Relaxed structures: GaAlPSb

In GaAlPSb, every P atom was replaced by N or As. Each began in the structure of GaAlPSb, and the atoms and the lattice relaxed within its symmetry.

GaAlPSb (P3m1), relaxed in PBE+D3(BJ) (Quantum ESPRESSO):
{"group": "P3m1", "cell": {"a": 4.07, "c": 6.739}, "sites": [["Al", "1b", "1/3", "2/3", 0.024], ["Ga", "1a", 0, 0, 0.4744], ["P", "1a", 0, 0, 0.1223], ["Sb", "1b", "1/3", "2/3", 0.6295]]}

GaAlPSb (P3m1), relaxed in PBE+D3 (SIESTA):
{"group": "P3m1", "cell": {"a": 4.119, "c": 6.815}, "sites": [["Al", "1b", "1/3", "2/3", 0.0233], ["Ga", "1a", 0, 0, 0.4753], ["P", "1a", 0, 0, 0.1225], ["Sb", "1b", "1/3", "2/3", 0.6292]]}

GaAlAsSb (P3m1), relaxed in PBE (VASP):
{"group": "P3m1", "cell": {"a": 4.211, "c": 6.951}, "sites": [["Al", "1b", "1/3", "2/3", 0.0159], ["As", "1a", 0, 0, 0.1236], ["Ga", "1a", 0, 0, 0.4839], ["Sb", "1b", "1/3", "2/3", 0.6269]]}

GaAlAsSb (P3m1), relaxed in PBE+D3(BJ) (Quantum ESPRESSO):
{"group": "P3m1", "cell": {"a": 4.157, "c": 6.865}, "sites": [["Al", "1b", "1/3", "2/3", 0.0158], ["As", "1a", 0, 0, 0.1231], ["Ga", "1a", 0, 0, 0.4835], ["Sb", "1b", "1/3", "2/3", 0.6278]]}

GaAlAsSb (P3m1), relaxed in PBE+D3 (SIESTA):
{"group": "P3m1", "cell": {"a": 4.206, "c": 6.942}, "sites": [["Al", "1b", "1/3", "2/3", 0.0153], ["As", "1a", 0, 0, 0.123], ["Ga", "1a", 0, 0, 0.4842], ["Sb", "1b", "1/3", "2/3", 0.6277]]}

GaAlAsSb (P3m1), held on the lattice of GaAlPSb, relaxed in PBE (VASP):
{"group": "P3m1", "cell": {"a": 4.123, "c": 6.822}, "sites": [["Al", "1b", "1/3", "2/3", 0.0164], ["As", "1a", 0, 0, 0.1228], ["Ga", "1a", 0, 0, 0.4828], ["Sb", "1b", "1/3", "2/3", 0.6282]]}

GaAlAsSb (P3m1), held on the lattice of GaAlPSb, relaxed in r2SCAN (VASP):
{"group": "P3m1", "cell": {"a": 4.084, "c": 6.765}, "sites": [["Al", "1b", "1/3", "2/3", 0.0167], ["As", "1a", 0, 0, 0.1234], ["Ga", "1a", 0, 0, 0.4824], ["Sb", "1b", "1/3", "2/3", 0.6277]]}

GaAlAsSb (P3m1), held on the lattice of GaAlPSb, relaxed in PBE+D3 (SIESTA):
{"group": "P3m1", "cell": {"a": 4.12, "c": 6.814}, "sites": [["Al", "1b", "1/3", "2/3", 0.016], ["As", "1a", 0, 0, 0.1222], ["Ga", "1a", 0, 0, 0.4829], ["Sb", "1b", "1/3", "2/3", 0.629]]}
